Relaxed structures: ZrNi4Zn

Biaxial strain was applied to ZrNi4Zn in the (110) plane. Positive strain is tensile. The atoms and the rest of the lattice relaxed, so that the only stress is the imposed one.

ZrNi4Zn (F-43m), -0.8% biaxial strain in the (110) plane, relaxed in PBEsol (VASP):
{"group": "Imm2", "cell": {"a": 4.688, "b": 4.759, "c": 6.63}, "sites": [["Ni", "4c", 0.2486, 0, 0.3765], ["Ni", "4d", 0, 0.2484, 0.6245], ["Zn", "2b", 0, 0.5, 0.248], ["Zr", "2a", 0, 0, 0]]}

ZrNi4Zn (F-43m), +0.8% biaxial strain in the (110) plane, relaxed in PBEsol (VASP):
{"group": "Imm2", "cell": {"a": 4.694, "b": 4.764, "c": 6.737}, "sites": [["Ni", "4c", 0.2483, 0, 0.6238], ["Ni", "4d", 0, 0.248, 0.3751], ["Zn", "2b", 0, 0.5, 0.7521], ["Zr", "2a", 0, 0, 0]]}

ZrNi4Zn (F-43m), +1.6% biaxial strain in the (110) plane, relaxed in PBEsol (VASP):
{"group": "Imm2", "cell": {"a": 4.663, "b": 4.801, "c": 6.79}, "sites": [["Ni", "4c", 0.2482, 0, 0.6234], ["Ni", "4d", 0, 0.2477, 0.3743], ["Zn", "2b", 0, 0.5, 0.7544], ["Zr", "2a", 0, 0, 0.0001]]}

ZrNi4Zn (F-43m), +1.6% biaxial strain in the (110) plane, other dimensions held, relaxed in PBEsol (VASP):
{"group": "Imm2", "cell": {"a": 4.726, "b": 4.801, "c": 6.79}, "sites": [["Ni", "4c", 0.2483, 0, 0.6237], ["Ni", "4d", 0, 0.248, 0.375], ["Zn", "2b", 0, 0.5, 0.7525], ["Zr", "2a", 0, 0, 0]]}
